Relaxed structures: GeBi2Te4

In GeBi2Te4, every Bi atom was replaced by Sc or Sb. Each began in the structure of GeBi2Te4, and the atoms and the lattice relaxed within its symmetry.

GeSc2Te4 (R-3m), relaxed in rVV10:
{"group": "R-3m", "cell": {"a": 4.209, "c": 41.213}, "sites": [["Ge", "3a", 0, 0, 0], ["Sc", "6c", 0, 0, 0.4237], ["Te", "6c", 0, 0, 0.1272], ["Te", "6c", 0, 0, 0.2896]]}

GeSb2Te4 (R-3m), relaxed in rVV10:
{"group": "R-3m", "cell": {"a": 4.361, "c": 41.491}, "sites": [["Ge", "3a", 0, 0, 0], ["Sb", "6c", 0, 0, 0.4242], ["Te", "6c", 0, 0, 0.1324], ["Te", "6c", 0, 0, 0.2918]]}
